Relaxed structures from a DFT study of interstitial Mg in As2Se3 (C2/m)

They can include metastable forms and reference structures, such as a clean host or a free molecule. Learned potentials proposed many of the starting structures, and made any amorphous part.

A periodic cell (40 As, 1 Mg and 60 Se atoms), relaxed in r2SCAN+rVV10:
101
Lattice="-13.6814 0 -0.0324 -6.0329 9.333 -9.487 -6.0329 -9.333 -9.487" pbc="T T T"
Se -13.889 -0.013 -18.67
As -16.205 -0.009 -17.667
Se -11.845 -1.847 -16.212
Se -18.654 -0.207 -16.214
Se -11.834 1.871 -16.245
Se -22.292 -0.031 -15.856
Se -15.388 -1.889 -15.773
Se -15.46 1.829 -15.823
As -17.715 1.639 -14.861
As -10.847 3.74 -14.851
As -10.835 -3.721 -14.839
As -17.635 -1.951 -14.848
As -10.833 0.018 -14.843
As -14.071 -0.01 -13.584
As -20.923 1.819 -13.647
As -14.147 3.771 -13.636
As -14.018 -3.732 -13.546
As -20.92 -1.886 -13.544
Mg -18.033 5.603 -12.967
Se -9.469 1.845 -12.682
Se -16.355 3.635 -12.685
Se -9.622 5.604 -12.659
Se -9.498 -5.58 -12.644
Se -16.241 -3.726 -12.582
Se -9.496 -1.852 -12.638
Se -16.273 -0.048 -12.592
Se -13.106 1.926 -12.277
Se -20.002 3.764 -12.288
Se -13.14 5.607 -12.26
Se -13.026 -5.616 -12.184
Se -19.928 -3.716 -12.162
Se -13.023 -1.849 -12.187
Se -19.905 -0.012 -12.236
As -8.75 -7.434 -10.779
As -15.486 -5.58 -10.777
As -15.48 -1.877 -10.776
As -8.75 -0.022 -10.764
As -15.539 1.811 -10.778
As -8.763 3.734 -10.787
As -8.764 7.466 -10.787
As -8.805 -3.723 -10.667
As -15.514 5.607 -10.707
Se -11.06 -7.565 -9.851
Se -11.061 0.104 -9.862
Se -17.923 5.598 -9.868
Se -17.853 -5.564 -9.824
Se -11.133 -3.74 -9.807
Se -17.849 -1.877 -9.82
Se -17.897 1.836 -9.815
Se -11.06 3.779 -9.8
Se -11.06 7.442 -9.791
Se -14.688 -7.518 -9.165
Se -14.67 0.064 -9.165
Se -7.86 1.904 -9.167
Se -14.701 3.784 -9.163
Se -7.836 5.612 -9.198
Se -14.715 7.446 -9.16
Se -7.959 -5.59 -9.083
Se -14.638 -3.727 -9.078
Se -7.963 -1.855 -9.067
As -17.054 -7.459 -8.215
As -16.993 -3.729 -8.179
As -17.042 0.01 -8.215
As -10.179 1.9 -8.185
As -17.054 3.73 -8.171
As -10.151 5.61 -8.173
As -17.064 7.499 -8.171
As -10.35 -5.641 -8.124
As -10.357 -1.8 -8.107
Se -12.768 -6.163 -6.827
Se -12.765 -1.295 -6.811
Se -5.816 -3.73 -6.73
Se -5.785 0.013 -6.749
Se -12.625 2.095 -6.732
Se -5.8 3.733 -6.727
Se -12.613 5.61 -6.748
Se -9.43 0.04 -6.357
Se -16.275 5.613 -6.359
Se -16.246 -5.617 -6.3
Se -9.882 -3.728 -6.315
Se -16.236 -1.848 -6.281
Se -16.242 1.913 -6.346
Se -9.362 3.756 -6.296
As -12.336 -3.739 -6.105
As -4.809 -1.86 -5.361
As -11.683 0.256 -5.377
As -11.608 3.836 -5.363
As -4.785 1.875 -5.345
As -15.124 -3.725 -4.259
As -14.922 0.072 -4.179
As -8.12 -1.9 -4.146
As -8.035 1.879 -4.09
As -14.891 3.783 -4.065
Se -10.33 -1.756 -3.206
Se -3.458 0.032 -3.202
Se -10.243 1.931 -3.111
Se -13.977 -1.888 -2.817
Se -7.08 -0.051 -2.781
Se -13.888 1.903 -2.762
As -9.522 0.066 -1.293
Se -11.88 0.038 -0.34

A periodic cell (20 As, 1 Mg and 30 Se atoms, charge +2), relaxed in HSE06:
51
Lattice="-0.8078 0 9.4708 6.8407 -9.333 0.0162 6.8407 9.333 0.0162" pbc="T T T"
Mg 6.845 -3.731 0.021
Se 4.981 -5.637 0.314
Se 4.983 -1.82 0.319
Se 11.838 0.007 0.292
Se 4.994 1.861 0.273
Se 5.072 5.599 0.294
As 9.542 0.057 1.329
As 2.7 1.809 1.312
As 9.743 -3.734 1.43
As 2.67 -1.885 1.362
As 9.508 3.756 1.379
Se 7.096 -7.465 2.716
Se 7.095 -0.001 2.712
Se 7.09 3.735 2.713
Se 7.089 7.467 2.716
Se 7.063 -3.733 2.781
Se 3.422 -3.733 3.202
Se 10.316 -1.872 3.207
Se 3.415 -0.012 3.205
Se 10.255 1.879 3.224
Se 3.476 3.737 3.189
As 1.183 0.005 4.048
As 8.087 -5.634 4.053
As 8.085 -1.833 4.051
As 8.021 1.862 4.06
As 8.037 5.602 4.08
As 4.855 1.861 5.445
As 4.839 5.6 5.429
As 4.788 -5.635 5.455
As 4.787 -1.833 5.455
As 11.695 0.005 5.46
Se 9.452 -3.731 6.304
Se 2.557 -1.871 6.296
Se 9.46 -0.013 6.301
Se 2.62 1.882 6.281
Se 9.397 3.737 6.317
Se 5.809 -3.734 6.729
Se 5.78 -7.466 6.791
Se 5.779 -0.001 6.794
Se 5.787 3.734 6.792
Se 5.789 7.465 6.791
As 3.135 -3.742 8.081
As 10.207 -1.889 8.145
As 3.364 3.752 8.126
As 3.333 0.052 8.175
As 10.172 1.805 8.19
Se 7.892 -5.646 9.185
Se 7.894 -1.822 9.186
Se 1.037 0.003 9.214
Se 7.879 1.86 9.231
Se 7.802 5.598 9.214

A periodic cell (20 As, 1 Mg and 30 Se atoms, charge +1, net moment 1 μB), relaxed in HSE06:
51
Lattice="-0.8078 0 9.4708 6.8407 -9.333 0.0162 6.8407 9.333 0.0162" pbc="T T T"
Se 5.242 -1.867 0.017
Se 5.042 -5.599 0.186
Se 5.041 1.869 0.19
Se 11.731 0.075 0.397
Se 4.891 5.529 0.378
As 2.959 -1.867 1.204
As 2.771 1.884 1.196
As 9.612 3.717 1.204
As 9.462 -3.656 1.373
As 9.463 -0.075 1.375
Mg 5.329 7.468 1.913
Se 6.817 -3.746 2.708
Se 6.815 0.013 2.708
Se 7.138 -7.475 2.8
Se 7.139 3.74 2.797
Se 7.589 7.465 2.88
Se 9.975 -1.865 3.106
Se 3.35 3.88 3.234
Se 10.19 1.718 3.252
Se 3.599 -3.829 3.409
Se 3.598 0.092 3.41
As 7.959 -5.528 4.078
As 7.958 1.793 4.077
As 7.141 -1.867 4.211
As 1.375 0.146 4.245
As 8.216 5.449 4.259
As 4.627 -1.866 5.144
As 4.808 -5.674 5.273
As 4.806 1.94 5.276
As 11.652 -0.037 5.469
As 4.812 5.634 5.456
Se 2.584 1.952 6.221
Se 9.427 3.647 6.236
Se 9.392 -3.671 6.342
Se 9.392 -0.06 6.343
Se 2.398 -1.866 6.384
Se 5.672 -3.768 6.608
Se 5.671 0.033 6.608
Se 5.773 -7.528 6.725
Se 5.772 3.793 6.729
Se 5.774 7.466 6.817
As 3.451 -3.679 8.019
As 3.445 -0.059 8.015
As 10.076 1.977 8.029
As 3.236 3.617 8.02
As 10.064 -1.87 8.119
Se 7.853 -5.811 9.102
Se 7.827 -1.868 9.108
Se 7.853 2.075 9.096
Se 1.112 -0.111 9.302
Se 7.952 5.707 9.316

A periodic cell (20 As, 1 Mg and 30 Se atoms), relaxed in HSE06:
51
Lattice="-0.8078 0 9.4708 6.8407 -9.333 0.0162 6.8407 9.333 0.0162" pbc="T T T"
Se 4.885 1.762 0.249
Se 4.988 5.539 0.334
Se 4.886 -5.562 0.407
Se 4.837 -1.881 0.437
Se 11.847 0.036 0.413
As 9.503 -3.752 1.149
As 9.515 0.011 1.229
As 2.541 1.894 1.207
As 9.413 3.572 1.324
As 2.619 -1.914 1.493
Se 7.009 -0.157 2.613
Se 6.919 3.408 2.618
Se 7.056 -7.346 2.781
Se 7.016 -3.793 2.753
Se 10.197 -1.957 2.952
Se 7.072 7.528 3.038
Se 3.388 0.026 3.112
Se 3.402 3.732 3.11
Se 3.406 -3.754 3.17
Se 10.144 1.767 3.156
As 8.012 -1.926 3.966
As 7.874 1.694 3.971
As 8.063 -5.542 4.124
As 1.234 0.153 4.132
Mg 5.542 4.302 4.545
As 8.286 5.908 4.473
As 4.819 6.705 5.185
As 4.832 -2.016 5.334
As 4.913 -5.662 5.54
As 4.893 1.547 5.549
As 11.962 -0.137 5.668
Se 2.493 -1.902 6.084
Se 9.691 -3.592 6.247
Se 2.622 1.841 6.272
Se 9.471 3.676 6.321
Se 9.67 -0.001 6.363
Se 5.778 -3.733 6.751
Se 5.917 3.281 6.835
Se 5.684 -0.325 6.87
Se 5.898 -7.266 7.031
Se 6.087 7.56 7.143
As 3.41 3.679 7.998
As 10.265 -1.928 8.206
As 10.29 1.767 8.172
As 3.183 -3.902 8.275
As 3.179 -0.058 8.377
Se 7.884 -5.636 8.977
Se 7.937 -1.914 9.022
Se 7.883 1.793 9.109
Se 7.785 5.513 9.213
Se 0.874 0.01 9.264

A periodic cell (20 As, 1 Mg and 30 Se atoms, charge +2), relaxed in DD-RSH-CAM:
51
Lattice="-0.8078 0 9.4708 6.8407 -9.333 0.0162 6.8407 9.333 0.0162" pbc="T T T"
Mg 6.845 -3.731 0.023
Se 4.964 -5.622 0.31
Se 4.966 -1.836 0.315
Se 11.85 0.006 0.295
Se 5.005 1.86 0.277
Se 5.083 5.599 0.298
As 9.543 0.054 1.337
As 2.699 1.813 1.322
As 9.736 -3.735 1.416
As 2.642 -1.879 1.368
As 9.482 3.749 1.385
Se 7.1 -7.458 2.719
Se 7.102 -0.009 2.715
Se 7.087 3.734 2.712
Se 7.085 7.467 2.716
Se 7.072 -3.734 2.771
Se 3.42 -3.733 3.204
Se 10.332 -1.869 3.21
Se 3.422 -0.012 3.208
Se 10.26 1.879 3.228
Se 3.493 3.735 3.192
As 8.095 -5.627 4.068
As 8.093 -1.841 4.067
As 1.185 0.007 4.06
As 8.021 1.859 4.074
As 8.037 5.601 4.103
As 4.781 -5.626 5.435
As 4.781 -1.842 5.437
As 11.694 0.008 5.445
As 4.855 1.859 5.431
As 4.839 5.6 5.403
Se 9.455 -3.731 6.301
Se 2.543 -1.868 6.293
Se 9.457 -0.012 6.298
Se 2.615 1.88 6.277
Se 9.385 3.735 6.315
Se 5.796 -3.735 6.74
Se 5.772 -7.458 6.788
Se 5.773 -0.01 6.791
Se 5.791 3.734 6.793
Se 5.79 7.466 6.791
As 3.14 -3.739 8.095
As 10.234 -1.882 8.139
As 3.391 3.745 8.12
As 3.333 0.05 8.168
As 10.172 1.809 8.183
Se 7.909 -5.631 9.19
Se 7.911 -1.837 9.19
Se 1.026 0.004 9.211
Se 7.867 1.86 9.227
Se 7.791 5.598 9.212

A periodic cell (20 As, 1 Mg and 30 Se atoms, charge +1, net moment 1 μB), relaxed in DD-RSH-CAM:
51
Lattice="-0.8078 0 9.4708 6.8407 -9.333 0.0162 6.8407 9.333 0.0162" pbc="T T T"
Se 5.227 -1.866 0.053
Se 5.032 -5.612 0.203
Se 5.03 1.881 0.206
Se 4.915 5.54 0.341
Se 11.756 0.062 0.36
As 2.952 -1.867 1.224
As 2.758 1.894 1.223
As 9.599 3.707 1.234
As 9.447 -3.672 1.363
As 9.448 -0.06 1.363
Mg 12.148 -1.866 1.945
Se 6.857 -3.755 2.659
Se 6.855 0.022 2.659
Se 7.142 -7.486 2.805
Se 7.144 3.751 2.803
Se 7.567 7.465 2.881
Se 9.975 -1.866 3.159
Se 10.213 1.752 3.234
Se 3.372 3.846 3.216
Se 3.619 -3.821 3.356
Se 3.618 0.085 3.357
As 7.977 -5.541 4.066
As 7.176 -1.867 4.149
As 7.976 1.806 4.066
As 1.407 0.132 4.243
As 8.249 5.463 4.258
As 4.68 -1.867 5.16
As 4.799 -5.659 5.29
As 4.796 1.924 5.293
As 4.78 5.62 5.441
As 11.62 -0.023 5.454
Se 2.554 1.936 6.232
Se 9.399 3.663 6.248
Se 9.369 -3.684 6.344
Se 9.369 -0.048 6.344
Se 2.416 -1.866 6.368
Se 5.704 -3.757 6.605
Se 5.703 0.022 6.605
Se 5.744 -7.512 6.743
Se 5.744 3.777 6.746
Se 5.744 7.466 6.801
As 3.421 -3.686 8.046
As 3.418 -0.05 8.044
As 10.075 1.953 8.046
As 3.236 3.642 8.033
As 10.086 -1.868 8.138
Se 7.841 -5.752 9.137
Se 7.811 -1.868 9.134
Se 7.84 2.016 9.133
Se 1.108 -0.094 9.275
Se 7.95 5.69 9.289

A periodic cell (20 As, 1 Mg and 30 Se atoms), relaxed in DD-RSH-CAM:
51
Lattice="-0.8078 0 9.4708 6.8407 -9.333 0.0162 6.8407 9.333 0.0162" pbc="T T T"
Se 4.887 1.769 0.239
Se 4.975 5.528 0.316
Se 4.899 -5.565 0.391
Se 4.856 -1.89 0.393
Se 11.828 0.024 0.394
As 9.47 -3.754 1.135
As 9.482 0.004 1.222
As 2.536 1.878 1.241
As 9.442 3.59 1.356
As 2.6 -1.906 1.464
Se 7.019 -0.136 2.642
Se 6.973 3.472 2.687
Se 7.078 -7.373 2.803
Se 7.019 -3.797 2.76
Se 10.203 -1.953 2.941
Se 7.108 7.486 2.994
Se 3.422 0.024 3.125
Se 3.4 3.74 3.089
Se 3.455 -3.771 3.181
Se 10.176 1.755 3.151
As 8.021 -1.928 3.984
As 7.917 1.711 4.009
As 8.073 -5.549 4.142
As 1.268 0.099 4.157
As 8.299 5.835 4.446
Mg 5.486 4.295 4.579
As 4.837 6.733 5.137
As 4.813 -2.018 5.336
As 4.896 -5.662 5.522
As 4.874 1.556 5.548
As 11.979 -0.113 5.668
Se 2.48 -1.916 6.085
Se 9.707 -3.599 6.2
Se 9.668 -0.007 6.34
Se 2.595 1.831 6.259
Se 9.449 3.661 6.293
Se 5.753 -3.741 6.764
Se 5.672 -0.311 6.875
Se 5.891 3.29 6.871
Se 5.884 -7.256 7.045
Se 6.08 7.566 7.145
As 3.407 3.694 8.024
As 10.262 -1.906 8.176
As 10.272 1.787 8.172
As 3.194 -3.855 8.28
As 3.189 -0.055 8.336
Se 7.848 -5.648 9.002
Se 7.915 -1.907 8.996
Se 7.867 1.815 9.124
Se 7.781 5.542 9.245
Se 0.87 -0.021 9.278

A periodic cell (20 As and 30 Se atoms), relaxed in HSE06:
50
Lattice="-0.8078 0 9.4708 6.8407 -9.333 0.0162 6.8407 9.333 0.0162" pbc="T T T"
Se 5.003 -5.573 0.295
Se 4.998 -1.846 0.286
Se 11.84 0.022 0.326
Se 5.006 1.865 0.28
Se 5.004 5.598 0.301
As 2.725 -1.869 1.328
As 9.567 0.01 1.343
As 2.699 1.863 1.31
As 9.56 3.748 1.322
As 9.568 -3.736 1.357
Se 7.138 -7.463 2.748
Se 7.109 -3.719 2.745
Se 7.115 3.749 2.75
Se 7.102 0.013 2.75
Se 7.121 7.473 2.768
Se 3.473 -3.725 3.177
Se 10.302 -1.851 3.213
Se 3.475 0.008 3.201
Se 10.3 1.879 3.215
Se 3.469 3.757 3.211
As 8.088 -5.59 4.086
As 8.069 -1.854 4.079
As 1.268 -0.003 4.098
As 8.075 1.881 4.085
As 8.095 5.603 4.094
As 4.836 -5.595 5.434
As 4.806 -1.849 5.43
As 11.664 0.015 5.437
As 4.818 1.886 5.423
As 4.822 5.613 5.431
Se 9.441 -3.702 6.328
Se 2.576 -1.866 6.265
Se 9.448 0.011 6.327
Se 2.596 1.893 6.279
Se 9.447 3.742 6.299
Se 5.803 -7.461 6.753
Se 5.779 -3.722 6.769
Se 5.777 0.014 6.774
Se 5.783 3.753 6.763
Se 5.796 7.485 6.757
As 3.324 -3.735 8.164
As 10.161 -1.873 8.193
As 3.336 0.022 8.193
As 10.175 1.862 8.206
As 3.333 3.747 8.186
Se 7.889 -5.595 9.223
Se 7.9 -1.863 9.212
Se 1.038 0.023 9.212
Se 7.893 1.868 9.2
Se 7.879 5.614 9.21

A periodic cell (20 As and 30 Se atoms), relaxed in DD-RSH-CAM:
50
Lattice="-0.8078 0 9.4708 6.8407 -9.333 0.0162 6.8407 9.333 0.0162" pbc="T T T"
Se 4.997 -5.578 0.296
Se 4.995 -1.863 0.276
Se 11.846 0.01 0.333
Se 5.011 1.848 0.267
Se 5.022 5.582 0.301
As 2.693 -1.875 1.333
As 9.555 0.003 1.349
As 2.684 1.853 1.338
As 9.567 -3.727 1.366
As 9.537 3.736 1.36
Se 7.134 -3.728 2.747
Se 7.103 -0.002 2.742
Se 7.149 -7.466 2.766
Se 7.114 3.726 2.761
Se 7.136 7.457 2.795
Se 3.48 -3.749 3.193
Se 10.306 -1.854 3.231
Se 3.497 -0.013 3.22
Se 10.303 1.86 3.22
Se 3.485 3.745 3.222
As 8.102 -5.604 4.117
As 8.071 -1.86 4.096
As 1.29 -0.012 4.128
As 8.072 1.869 4.1
As 8.118 5.595 4.138
As 4.814 -5.601 5.422
As 4.776 -1.866 5.399
As 11.643 0.007 5.433
As 4.772 1.871 5.397
As 4.796 5.602 5.414
Se 9.409 -3.717 6.321
Se 2.547 -1.875 6.251
Se 9.418 -0.001 6.327
Se 2.547 1.883 6.27
Se 9.42 3.717 6.302
Se 5.79 -7.469 6.761
Se 5.748 -3.728 6.782
Se 5.717 0.003 6.764
Se 5.762 3.731 6.758
Se 5.781 7.474 6.754
As 3.313 -3.748 8.184
As 10.168 -1.874 8.195
As 3.321 0.016 8.198
As 10.167 1.857 8.203
As 3.327 3.741 8.191
Se 7.886 -1.879 9.223
Se 1.008 0.014 9.242
Se 7.88 1.86 9.214
Se 7.857 5.599 9.236
Se 7.876 -5.606 9.251

A periodic cell (20 As, 1 Mg and 30 Se atoms, charge +1, atomic moments summing to 0.6 μB), relaxed in r2SCAN+rVV10:
51
Lattice="-0.8078 0 9.4708 6.8407 -9.333 0.0162 6.8407 9.333 0.0162" pbc="T T T"
Se 5.241 -1.866 0.071
Se 5.045 -5.617 0.215
Se 5.041 1.886 0.217
Se 11.783 0.087 0.385
Se 4.943 5.516 0.368
As 2.926 -1.867 1.203
As 2.741 1.883 1.198
As 9.583 3.718 1.206
As 9.455 -3.676 1.364
As 9.457 -0.056 1.365
Mg 12.139 -1.865 1.938
Se 6.823 -3.759 2.619
Se 6.822 0.027 2.618
Se 7.125 -7.495 2.799
Se 7.125 3.759 2.797
Se 7.554 7.465 2.919
Se 9.965 -1.865 3.159
Se 3.353 3.857 3.237
Se 10.193 1.742 3.253
Se 3.62 -3.821 3.382
Se 3.62 0.086 3.383
As 7.946 -5.536 4.061
As 7.131 -1.865 4.117
As 7.946 1.801 4.06
As 1.389 0.138 4.272
As 8.229 5.457 4.285
As 4.626 -1.865 5.1
As 4.811 -5.667 5.279
As 4.809 1.933 5.283
As 11.683 -0.031 5.465
As 4.843 5.628 5.453
Se 2.568 1.941 6.24
Se 9.397 -3.665 6.324
Se 9.397 -0.068 6.324
Se 9.411 3.659 6.255
Se 2.386 -1.866 6.388
Se 5.702 -3.771 6.616
Se 5.7 0.036 6.617
Se 5.783 -7.528 6.761
Se 5.782 3.792 6.766
Se 5.793 7.467 6.84
As 3.464 -3.69 8.034
As 3.458 -0.048 8.029
As 10.088 1.934 8.045
As 3.248 3.66 8.035
As 10.08 -1.869 8.118
Se 7.827 -5.757 9.121
Se 7.805 -1.869 9.108
Se 7.828 2.02 9.115
Se 1.071 -0.091 9.277
Se 7.913 5.687 9.29
